Relaxed structures: BeZn4S3Te2

Films of BeZn4S3Te2 with (11-20) faces were cut to different thicknesses. Each has the bulk's composition, and bare surfaces. Indices refer to the conventional cell of the ordered crystal (R3m). The in-plane lattice was held at the bulk's, and all atoms relaxed.

BeZn4S3Te2 (R3m), relaxed in PBEsol:
{"group": "R3m", "cell": {"a": 3.927, "c": 48.389}, "sites": [["Be", "3a", 0, 0, 0.3921], ["S", "3a", 0, 0, 0.0476], ["S", "3a", 0, 0, 0.2556], ["S", "3a", 0, 0, 0.6515], ["Te", "3a", 0, 0, 0.442], ["Te", "3a", 0, 0, 0.8516], ["Zn", "3a", 0, 0, 0.2082], ["Zn", "3a", 0, 0, 0.6035], ["Zn", "3a", 0, 0, 0.7984], ["Zn", "3a", 0, 0, 0.9994]]}

The (11-20) surface of BeZn4S3Te2 (R3m), 3.9 Å film, relaxed in HSE06:
20
Lattice="16.4776 0.0013 0 -0.9574 6.8106 0 0 0 14.9637" pbc="T T F"
Te 6.913 4.164 5.967
Te 10.93 0.572 6.066
S 4.001 1.297 6.477
S 0.183 5.485 6.52
S 13.637 3.007 7.013
Zn 9.121 5.113 7.01
Be 12.998 1.072 7.174
Zn 6.077 2.003 7.167
Zn 2.271 6.095 7.228
Zn 15.829 3.55 7.356
Zn 16.308 0.144 7.608
Zn 2.75 2.69 7.735
Be 12.519 4.477 7.79
Zn 5.599 5.409 7.796
Zn 9.6 1.708 7.954
S 13.158 6.412 7.951
S 0.662 2.079 8.444
S 3.522 4.702 8.487
Te 10.451 3.977 8.897
Te 7.392 0.759 8.996

The (11-20) surface of BeZn4S3Te2 (R3m), 3.9 Å film, relaxed in PBEsol:
20
Lattice="16.2883 0.0001 0 -0.9469 6.7358 0 0 0 14.9637" pbc="T T F"
Te 6.838 4.1 5.973
Te 10.798 0.538 6.058
S 3.954 1.287 6.471
S 0.181 5.445 6.512
S 13.488 2.987 6.959
Zn 9.007 5.041 7.041
Be 12.849 1.063 7.179
Zn 6.004 1.976 7.19
Zn 2.245 6.035 7.24
Zn 15.652 3.524 7.347
Zn 16.125 0.156 7.616
Zn 2.719 2.667 7.724
Be 12.375 4.431 7.785
Zn 5.53 5.344 7.773
Zn 9.481 1.673 7.923
S 13.015 6.355 8.004
S 0.654 2.077 8.451
S 3.48 4.654 8.493
Te 10.324 3.906 8.906
Te 7.311 0.732 8.991

The (11-20) surface of BeZn4S3Te2 (R3m), 3.9 Å film, relaxed in r2SCAN:
20
Lattice="16.3876 -0.0046 0 -0.9546 6.7907 0 0 0 14.9637" pbc="T T F"
Te 6.869 4.14 5.968
Te 10.852 0.558 6.065
S 3.982 1.283 6.483
S 0.187 5.472 6.531
S 13.572 3.005 6.998
Zn 9.056 5.092 7.021
Be 12.928 1.071 7.173
Zn 6.042 1.995 7.179
Zn 2.262 6.075 7.24
Zn 15.749 3.539 7.356
Zn 16.227 0.143 7.607
Zn 2.74 2.68 7.724
Be 12.451 4.467 7.791
Zn 5.565 5.391 7.785
Zn 9.533 1.697 7.943
S 13.095 6.4 7.966
S 0.665 2.077 8.432
S 3.505 4.679 8.48
Te 10.374 3.954 8.899
Te 7.346 0.745 8.995

The (11-20) surface of BeZn4S3Te2 (R3m), 5.9 Å film, relaxed in HSE06:
30
Lattice="16.4776 0.0013 0 -0.9574 6.8106 0 0 0 16.9275" pbc="T T F"
Te 6.661 4.458 6.034
Te 11.089 0.493 6.079
S 3.729 1.557 6.474
S -0.042 5.73 6.511
Zn 9.139 4.991 6.619
Zn 5.924 2.101 6.727
S 13.66 2.958 6.69
Zn 2.143 6.229 6.945
Zn 15.846 3.599 6.983
Be 13.228 0.977 7.076
Te 7.41 0.881 8.464
Zn 10.091 1.163 8.464
S 0.571 2.273 8.464
Zn 2.931 2.556 8.464
Te 10.482 3.745 8.464
Be 12.905 3.658 8.464
S 3.353 4.922 8.464
Zn 5.753 5.168 8.464
S 13.152 6.568 8.464
Zn 15.519 6.759 8.464
Be 13.228 0.977 9.852
Zn 15.846 3.599 9.944
Zn 2.143 6.229 9.983
Zn 5.924 2.101 10.201
S 13.66 2.958 10.238
Zn 9.139 4.991 10.309
S -0.042 5.73 10.417
S 3.729 1.557 10.453
Te 11.089 0.493 10.848
Te 6.661 4.458 10.894

The (11-20) surface of BeZn4S3Te2 (R3m), 5.9 Å film, relaxed in PBEsol:
30
Lattice="16.2883 0.0001 0 -0.9469 6.7358 0 0 0 16.9275" pbc="T T F"
Te 6.558 4.416 6.049
Te 10.953 0.497 6.089
S 3.688 1.532 6.484
S -0.033 5.657 6.514
S 13.496 2.942 6.719
Zn 8.995 4.958 6.672
Zn 5.856 2.083 6.786
Zn 15.658 3.554 7.032
Zn 2.122 6.157 6.996
Be 13.073 0.957 7.107
Te 7.35 0.846 8.464
Zn 10.001 1.141 8.464
S 0.575 2.213 8.464
Zn 2.907 2.498 8.464
Te 10.344 3.708 8.464
Be 12.774 3.848 8.464
S 3.324 4.835 8.464
Zn 5.686 5.08 8.464
S 13.028 6.398 8.464
Zn -0.908 6.646 8.464
Be 13.073 0.957 9.82
Zn 15.658 3.554 9.895
Zn 2.122 6.157 9.931
Zn 5.856 2.083 10.141
S 13.496 2.942 10.209
Zn 8.995 4.958 10.255
S 3.688 1.532 10.444
S -0.033 5.657 10.414
Te 10.953 0.497 10.838
Te 6.558 4.416 10.879

The (11-20) surface of BeZn4S3Te2 (R3m), 5.9 Å film, relaxed in r2SCAN:
30
Lattice="16.3876 -0.0046 0 -0.9546 6.7907 0 0 0 16.9275" pbc="T T F"
Te 6.609 4.437 6.039
Te 11.013 0.482 6.082
S 3.707 1.545 6.484
S -0.036 5.712 6.519
Zn 9.066 4.979 6.644
S 13.597 2.957 6.692
Zn 5.884 2.097 6.758
Zn 15.765 3.591 7.012
Zn 2.131 6.214 6.977
Be 13.163 0.969 7.071
Te 7.368 0.864 8.464
Zn 10.034 1.148 8.464
S 0.576 2.257 8.464
Zn 2.92 2.538 8.464
Te 10.406 3.726 8.464
Be 12.843 3.699 8.464
S 3.336 4.893 8.464
Zn 5.719 5.138 8.464
S 13.095 6.529 8.464
Zn -0.939 6.732 8.464
Be 13.163 0.969 9.856
Zn 15.765 3.591 9.915
Zn 2.131 6.214 9.951
Zn 5.884 2.097 10.17
S 13.597 2.957 10.235
Zn 9.066 4.979 10.283
S 3.707 1.545 10.444
S -0.036 5.712 10.409
Te 11.013 0.482 10.846
Te 6.609 4.437 10.888

The (11-20) surface of BeZn4S3Te2 (R3m), 7.9 Å film, relaxed in HSE06:
40
Lattice="16.4776 0.0013 0 -0.9574 6.8106 0 0 0 18.8912" pbc="T T F"
Te 6.698 4.447 5.837
Te 11.167 0.494 5.952
S 3.67 1.568 6.474
S -0.041 5.707 6.523
Zn 9.126 5.057 6.618
Zn 5.852 2.179 6.727
S 13.66 2.972 6.89
Zn 2.111 6.252 7.061
Be 13.171 0.995 7.22
Zn 15.832 3.627 7.185
Zn 9.919 1.268 8.124
Zn 5.706 5.229 8.157
Te 7.302 0.928 8.441
Zn 2.898 2.593 8.405
Zn 15.512 6.781 8.37
Te 10.445 3.797 8.469
Be 12.88 3.906 8.547
S 3.358 4.937 8.489
S 13.147 6.51 8.524
S 0.549 2.277 8.594
Be 13.358 0.5 10.344
S 0.07 5.683 10.297
Te 10.924 0.391 10.423
S 3.837 1.532 10.402
S 13.625 3.105 10.367
Te 6.823 4.333 10.45
Zn 15.991 3.376 10.521
Zn 2.42 5.998 10.486
Zn 6.185 1.824 10.734
Zn 9.441 4.673 10.767
Zn 16.311 0.222 11.707
Be 12.693 4.4 11.671
Zn 2.589 2.847 11.83
S 13.181 6.378 12.002
Zn 5.373 5.585 12.164
Zn 9.605 1.652 12.274
S 0.437 2.302 12.369
S 3.191 4.973 12.417
Te 10.688 3.899 12.94
Te 7.176 1.042 13.054

The (11-20) surface of BeZn4S3Te2 (R3m), 7.9 Å film, relaxed in PBEsol:
40
Lattice="16.2883 0.0001 0 -0.9469 6.7358 0 0 0 18.8912" pbc="T T F"
Te 6.605 4.401 5.859
Te 11.023 0.495 5.961
S 3.618 1.55 6.498
S -0.032 5.637 6.544
Zn 8.986 5.026 6.68
Zn 5.772 2.173 6.798
S 13.502 2.951 6.913
Zn 2.088 6.187 7.124
Be 13.012 0.973 7.246
Zn 15.651 3.586 7.238
Zn 9.811 1.245 8.131
Zn 5.647 5.149 8.169
Zn 2.875 2.546 8.43
Zn -0.937 6.677 8.392
Te 7.223 0.904 8.46
Te 10.316 3.758 8.481
Be 12.746 3.987 8.544
S 3.329 4.863 8.508
S 13.009 6.394 8.538
S 0.551 2.226 8.605
Be 13.22 0.619 10.348
S 0.078 5.594 10.286
Te 10.79 0.39 10.41
S 3.803 1.495 10.384
S 13.483 3.026 10.353
Te 6.75 4.272 10.431
Zn -0.463 3.309 10.499
Zn 2.401 5.914 10.461
Zn 6.12 1.781 10.722
Zn 9.338 4.613 10.761
Be 12.539 4.341 11.645
Zn 16.125 0.218 11.654
Zn 2.561 2.819 11.767
S 13.029 6.319 11.978
Zn 5.298 5.541 12.093
Zn 9.46 1.658 12.211
S 0.442 2.269 12.347
S 3.145 4.918 12.393
Te 10.549 3.862 12.93
Te 7.079 1.033 13.032

The (11-20) surface of BeZn4S3Te2 (R3m), 7.9 Å film, relaxed in r2SCAN:
40
Lattice="16.3876 -0.0046 0 -0.9546 6.7907 0 0 0 18.8912" pbc="T T F"
Te 6.644 4.427 5.847
Te 11.084 0.486 5.954
S 3.644 1.56 6.493
S -0.034 5.69 6.541
Zn 9.05 5.048 6.642
Zn 5.808 2.181 6.762
S 13.601 2.97 6.887
Zn 2.1 6.239 7.097
Be 13.107 0.988 7.209
Zn 15.756 3.618 7.211
Zn 9.863 1.253 8.132
Zn 5.675 5.198 8.167
Te 7.257 0.911 8.443
Zn 2.887 2.578 8.42
Zn -0.949 6.754 8.383
Te 10.373 3.778 8.464
Be 12.817 3.927 8.539
S 3.34 4.911 8.496
S 13.085 6.482 8.524
S 0.551 2.263 8.596
S 0.074 5.658 10.295
Te 10.85 0.383 10.427
Be 13.295 0.531 10.352
S 3.817 1.516 10.396
S 13.563 3.086 10.367
Te 6.78 4.306 10.448
Zn -0.472 3.358 10.508
Zn 2.409 5.973 10.471
Zn 6.152 1.802 10.724
Zn 9.386 4.648 10.759
Zn 16.233 0.223 11.68
Be 12.63 4.384 11.682
Zn 2.577 2.844 11.794
S 13.124 6.365 12.004
Zn 5.331 5.576 12.129
Zn 9.527 1.652 12.249
S 0.444 2.294 12.351
S 3.167 4.955 12.398
Te 10.606 3.881 12.938
Te 7.121 1.032 13.044
